Relaxed structures: Al6Te2SSe3

In a sheet of Al6Te2SSe3, one Se atom in 9 (site 2 of 2) was replaced by As or Sb. All runs used one cell of 36 atoms, in which the atoms and the in-plane lattice relaxed.

As substituting for Se (site 2 of 2) in a sheet of Al6Te2SSe3, 1 in 9, spin-polarized, relaxed in PBEsol (GPAW):
36
Lattice="5.7306 9.9258 0 -11.4613 0 0 0 0 17.9371" pbc="T T F"
Se -9.565 1.124 6.36
Se -3.831 4.389 6.36
Se 1.935 7.722 6.36
Se -5.71 1.134 6.49
Se -1.91 1.103 6.509
Se -7.641 4.411 6.513
Se 0.016 4.378 6.49
Se -5.768 7.723 6.49
As -1.91 7.72 6.729
Al -11.415 0.021 7.579
Al -7.674 0.082 7.551
Al -9.549 3.254 7.593
Al -5.685 3.337 7.593
Al -1.952 3.338 7.579
Al -3.875 6.548 7.551
Al 0.088 6.604 7.551
Al 3.772 6.643 7.593
Al 1.905 9.875 7.579
Al -7.772 0.122 10.148
Al -3.861 6.443 10.148
Al 0.171 6.669 10.148
Al -11.326 0.077 10.151
Al -9.548 3.153 10.163
Al -5.598 3.389 10.163
Al -2.045 3.387 10.151
Al 3.684 6.692 10.163
Al 1.909 9.77 10.151
S -9.558 1.103 11.233
S -3.817 4.405 11.233
S 1.914 7.726 11.233
Te -1.91 7.72 11.402
Te -5.721 1.106 11.506
Te -1.91 1.103 11.489
Te -7.641 4.411 11.508
Te -0.003 4.401 11.506
Te -5.738 7.727 11.506

Sb substituting for Se (site 2 of 2) in a sheet of Al6Te2SSe3, 1 in 9, spin-polarized, relaxed in PBEsol (GPAW):
36
Lattice="5.7576 9.9725 0 -11.5153 0 0 0 0 17.9371" pbc="T T F"
Se -9.63 1.159 6.344
Se -3.865 4.377 6.344
Se 1.981 7.761 6.344
Se -5.718 1.168 6.475
Se 0.032 4.368 6.475
Se -5.829 7.761 6.475
Se -1.919 1.108 6.553
Se -7.677 4.432 6.555
Sb -1.919 7.756 6.647
Al -11.454 0.013 7.581
Al -7.711 0.224 7.563
Al -9.605 3.263 7.604
Al -5.7 3.347 7.604
Al -1.961 3.371 7.581
Al -4.015 6.506 7.563
Al 0.211 6.566 7.563
Al 3.79 6.687 7.604
Al 1.9 9.913 7.581
Al -11.361 0.065 10.154
Al -7.807 0.159 10.15
Al -9.604 3.16 10.175
Al -5.611 3.399 10.175
Al -2.053 3.426 10.154
Al -3.911 6.457 10.15
Al 0.202 6.681 10.15
Al 3.7 6.737 10.175
Al 1.898 9.806 10.154
S -9.606 1.107 11.25
S -3.833 4.424 11.25
S 1.923 7.765 11.25
Te -1.919 7.756 11.334
Te -1.919 1.108 11.444
Te -5.745 1.11 11.522
Te -7.677 4.432 11.49
Te -0.005 4.42 11.522
Te -5.766 7.766 11.522
